Relaxed structures: Cu2InAlOSe3

In Cu2InAlOSe3, every In atom was replaced by Ga, Tl or Bi. Each began in the structure of Cu2InAlOSe3, and the atoms and the lattice relaxed within its symmetry.

Cu2InAlOSe3 (P1), relaxed in optB88-vdW+U (VASP):
8
Lattice="5.5566 0.0207 0.0219 0.0052 5.4866 0.029 -2.7396 -2.7035 5.3515" pbc="T T T"
Cu 0.109 0.201 0.101
Al 2.492 2.496 0.121
O 1.535 1.443 1.194
Se 4.105 3.958 1.23
Cu 0.116 2.457 2.412
In 2.553 0.105 2.568
Se 1.199 -1.533 4.045
Se -1.359 1.41 4.07

Cu2InAlOSe3 (P1), relaxed in r2SCAN+D3(BJ)-ATM (our DFT code):
8
Lattice="5.4144 0.0135 0.0168 -0.0016 5.4051 -0.0061 -2.671 -2.6942 5.3449" pbc="T T T"
Cu 0.071 0.161 0.12
Al 2.431 2.464 0.086
O 1.482 1.425 1.159
Se 4.031 3.893 1.221
Cu 0.109 2.384 2.398
In 2.457 0.105 2.536
Se 1.192 -1.545 4.028
Se -1.325 1.38 4.039

Cu2InAlOSe3 (P1), relaxed in r2SCANh (our DFT code):
8
Lattice="5.4577 0.0124 0.0214 -0.0029 5.4257 0.012 -2.6872 -2.686 5.3328" pbc="T T T"
Cu 0.072 0.159 0.096
Al 2.445 2.464 0.107
O 1.512 1.419 1.179
Se 4.036 3.908 1.233
Cu 0.113 2.427 2.408
In 2.499 0.112 2.541
Se 1.198 -1.515 4.02
Se -1.332 1.382 4.042

Cu2InAlOSe3 (P1), relaxed in LDA (CP2K):
8
Lattice="5.3326 0.0128 0.0107 -0.0021 5.3587 -0.0094 -2.6363 -2.6741 5.326" pbc="T T T"
Cu 0.096 0.168 0.132
Al 2.382 2.447 0.075
O 1.418 1.415 1.143
Se 3.997 3.863 1.202
Cu 0.119 2.364 2.386
In 2.405 0.086 2.527
Se 1.168 -1.566 4.025
Se -1.311 1.391 4.011

Cu2GaAlOSe3 (P1), relaxed in r2SCAN+D3(BJ)-ATM (our DFT code):
8
Lattice="5.3898 0.0129 -0.0026 -0.0021 5.2743 0.0308 -2.6773 -2.5928 5.15" pbc="T T T"
Cu 0.079 0.192 0.124
Al 2.426 2.375 0.107
O 1.571 1.283 1.221
Se 3.926 3.897 1.222
Cu 0.072 2.348 2.321
Ga 2.474 0.113 2.433
Se 1.224 -1.399 3.784
Se -1.426 1.316 3.866

Cu2GaAlOSe3 (P1), relaxed in r2SCANh (our DFT code):
8
Lattice="5.4228 0.0122 -0.0031 -0.0029 5.3076 0.0457 -2.6937 -2.5941 5.1481" pbc="T T T"
Cu 0.086 0.153 0.102
Al 2.44 2.386 0.12
O 1.587 1.293 1.226
Se 3.921 3.925 1.236
Ga 2.486 0.126 2.425
Cu 0.08 2.406 2.357
Se 1.239 -1.372 3.793
Se -1.434 1.312 3.862

Cu2GaAlOSe3 (P1), relaxed in LDA (CP2K):
8
Lattice="5.3045 0.0093 0.0021 -0.0055 5.2296 0.0206 -2.6286 -2.579 5.1388" pbc="T T T"
Cu 0.091 0.212 0.129
Al 2.366 2.357 0.103
O 1.512 1.264 1.221
Se 3.893 3.857 1.207
Cu 0.085 2.314 2.287
Ga 2.437 0.093 2.445
Se 1.199 -1.426 3.786
Se -1.394 1.331 3.85

Cu2TlAlOSe3 (P1), relaxed in r2SCAN+D3(BJ)-ATM (our DFT code):
8
Lattice="5.4416 0.0075 0.0172 -0.0077 5.4403 -0.034 -2.6814 -2.7362 5.4473" pbc="T T T"
Cu 0.087 0.136 0.123
Al 2.429 2.489 0.07
O 1.376 1.515 1.082
Se 4.097 3.868 1.201
Cu 0.144 2.392 2.424
Tl 2.448 0.071 2.61
Se -1.267 1.417 4.108
Se 1.176 -1.645 4.175

Cu2TlAlOSe3 (P1), relaxed in r2SCANh (our DFT code):
8
Lattice="5.4784 0.0269 0.0234 0.0112 5.4654 0.0029 -2.7027 -2.7216 5.3977" pbc="T T T"
Cu 0.107 0.195 0.101
Al 2.443 2.496 0.11
O 1.434 1.491 1.133
Se 4.101 3.911 1.196
Cu 0.136 2.434 2.41
Tl 2.524 0.072 2.627
Se 1.157 -1.595 4.117
Se -1.288 1.431 4.099

Cu2TlAlOSe3 (P1), relaxed in HSE06 (our DFT code):
8
Lattice="5.529 0.0369 0.0258 0.0211 5.4949 0.0327 -2.7298 -2.7127 5.3778" pbc="T T T"
Cu 0.133 0.239 0.077
Al 2.464 2.502 0.14
O 1.483 1.478 1.174
Se 4.112 3.947 1.193
Cu 0.123 2.483 2.417
Tl 2.587 0.065 2.639
Se 1.151 -1.559 4.095
Se -1.314 1.437 4.107

Cu2TlAlOSe3 (P1), relaxed in LDA (CP2K):
8
Lattice="5.3739 -0.0006 0.0062 -0.0156 5.3865 -0.0328 -2.655 -2.7041 5.4236" pbc="T T T"
Cu 0.109 0.138 0.131
Al 2.386 2.467 0.059
O 1.323 1.503 1.07
Se 4.065 3.829 1.182
Cu 0.144 2.372 2.414
Tl 2.404 0.045 2.589
Se -1.268 1.429 4.078
Se 1.149 -1.655 4.168

Cu2BiAlOSe3 (P1), relaxed in optB88-vdW+U (VASP):
8
Lattice="5.2565 -0.0432 0.0999 -0.0578 5.6814 -0.3006 -2.4825 -3.0944 5.7917" pbc="T T T"
Al 2.347 2.529 -0.054
Cu 0.189 0.071 0.177
O 1.287 1.622 0.984
Se 3.914 3.999 1.193
Cu 0.099 2.522 2.405
Bi 2.14 -0.01 2.761
Se -1.066 1.107 4.187
Se 1.368 -2.006 4.529

Cu2BiAlOSe3 (P1), relaxed in r2SCAN+D3(BJ)-ATM (our DFT code):
8
Lattice="5.171 -0.0523 0.0619 -0.0655 5.6014 -0.2808 -2.4762 -3.0319 5.7042" pbc="T T T"
Al 2.317 2.538 -0.095
Cu 0.172 0.038 0.244
O 1.231 1.651 0.908
Se 3.888 3.925 1.192
Cu 0.124 2.404 2.418
Bi 2.041 -0.035 2.637
Se -1.126 1.152 4.108
Se 1.335 -1.954 4.454

Cu2BiAlOSe3 (P1), relaxed in r2SCANh (our DFT code):
8
Lattice="5.2117 -0.0634 0.0869 -0.079 5.6186 -0.2877 -2.4623 -3.0411 5.7215" pbc="T T T"
Al 2.314 2.526 -0.072
Cu 0.167 0.052 0.214
O 1.242 1.634 0.927
Se 3.89 3.929 1.202
Cu 0.121 2.442 2.407
Bi 2.126 -0.047 2.694
Se -1.102 1.134 4.131
Se 1.357 -1.958 4.474

Cu2BiAlOSe3 (P1), relaxed in HSE06 (our DFT code):
8
Lattice="5.2449 -0.0683 0.1123 -0.0834 5.6367 -0.2982 -2.4514 -3.0579 5.7555" pbc="T T T"
Al 2.315 2.516 -0.05
Cu 0.171 0.053 0.178
O 1.26 1.61 0.954
Se 3.886 3.944 1.213
Cu 0.119 2.498 2.396
Bi 2.181 -0.049 2.769
Se -1.068 1.105 4.161
Se 1.379 -1.97 4.508

Cu2BiAlOSe3 (P1), relaxed in LDA (CP2K):
8
Lattice="5.1087 -0.0522 0.0576 -0.0649 5.5518 -0.2793 -2.4506 -3.0053 5.6674" pbc="T T T"
Al 2.286 2.528 -0.102
Cu 0.187 0.036 0.244
O 1.186 1.651 0.887
Se 3.864 3.893 1.184
Cu 0.143 2.379 2.401
Bi 1.989 -0.059 2.627
Se -1.119 1.17 4.07
Se 1.314 -1.966 4.438

Cu2GaAlOSe3 (P1), held on the lattice of Cu2InAlOSe3, relaxed in r2SCAN (our DFT code):
8
Lattice="5.4371 0.0116 0.0184 -0.0036 5.4304 -0.0011 -2.6797 -2.701 5.3625" pbc="T T T"
Al 2.464 2.48 0.218
O 1.729 1.439 1.425
Se 3.974 3.978 1.361
Ga 2.578 0.19 2.543
Cu 0.214 2.477 2.505
Se 1.226 -1.282 3.943
Se -1.307 1.311 4.015
Cu 2.369 2.473 5.029

Cu2GaAlOSe3 (P1), held on the lattice of Cu2InAlOSe3, relaxed in PBEsol (our DFT code):
8
Lattice="5.3777 0.0095 0.0168 -0.0056 5.3968 -0.0079 -2.6509 -2.6899 5.3518" pbc="T T T"
Al 2.412 2.465 0.218
O 1.667 1.413 1.422
Se 3.959 3.938 1.355
Ga 2.554 0.183 2.549
Cu 0.224 2.465 2.47
Se 1.205 -1.294 3.937
Se -1.273 1.335 3.996
Cu 2.344 2.449 5.016

Cu2GaAlOSe3 (P1), held on the lattice of Cu2InAlOSe3, relaxed in r2SCAN+D3(BJ)-ATM (our DFT code):
8
Lattice="5.4136 0.0137 0.0171 -0.0015 5.4054 -0.0062 -2.6704 -2.6945 5.3448" pbc="T T T"
Al 2.449 2.467 0.208
O 1.709 1.421 1.407
Se 3.959 3.957 1.352
Ga 2.563 0.186 2.536
Cu 0.207 2.457 2.477
Se 1.22 -1.287 3.928
Se -1.3 1.308 3.998
Cu 2.383 2.483 5.038

Cu2GaAlOSe3 (P1), held on the lattice of Cu2InAlOSe3, relaxed in r2SCANh (our DFT code):
8
Lattice="5.4579 0.012 0.0213 -0.0032 5.4259 0.0119 -2.6872 -2.686 5.3328" pbc="T T T"
Al 2.48 2.48 0.222
O 1.753 1.439 1.422
Se 3.973 3.981 1.368
Ga 2.593 0.193 2.532
Cu 0.214 2.475 2.507
Se 1.232 -1.261 3.919
Se -1.321 1.308 4.003
Cu 2.386 2.492 5.018

Cu2GaAlOSe3 (P1), held on the lattice of Cu2InAlOSe3, relaxed in LDA (CP2K):
8
Lattice="5.3321 0.013 0.0112 -0.002 5.3588 -0.0094 -2.6356 -2.6743 5.3269" pbc="T T T"
Al 2.384 2.441 0.195
Se 3.915 3.911 1.333
O 1.632 1.399 1.392
Cu 0.209 2.44 2.427
Ga 2.512 0.173 2.536
Se 1.188 -1.31 3.918
Se -1.267 1.322 3.966
Cu 2.395 2.49 5.065
